Relaxed structures: WS2

Biaxial strain was applied to a sheet of WS2 in its plane. Positive strain is tensile. Only the atoms relaxed in the strained cells.

A sheet of WS2, relaxed in PBE (Quantum ESPRESSO):
3
Lattice="3.1862 0 0 -1.5931 2.7593 0 0 0 16.1498" pbc="T T F"
S 0 1.84 6.502
W 1.593 0.92 8.075
S 0 1.84 9.648

A sheet of WS2, +1% biaxial strain in its plane, relaxed in PBE (Quantum ESPRESSO):
3
Lattice="3.2181 0 0 -1.6091 2.787 0 0 0 16.1498" pbc="T T F"
S 0 1.858 6.513
W 1.609 0.929 8.075
S 0 1.858 9.637

A sheet of WS2, +2% biaxial strain in its plane, relaxed in PBE (Quantum ESPRESSO):
3
Lattice="3.25 0 0 -1.625 2.8146 0 0 0 16.1498" pbc="T T F"
S 0 1.876 6.524
W 1.625 0.938 8.075
S 0 1.876 9.626

A sheet of WS2, +3% biaxial strain in its plane, relaxed in PBE (Quantum ESPRESSO):
3
Lattice="3.2818 0 0 -1.6409 2.8422 0 0 0 16.1498" pbc="T T F"
S 0 1.895 6.534
W 1.641 0.947 8.075
S 0 1.895 9.615
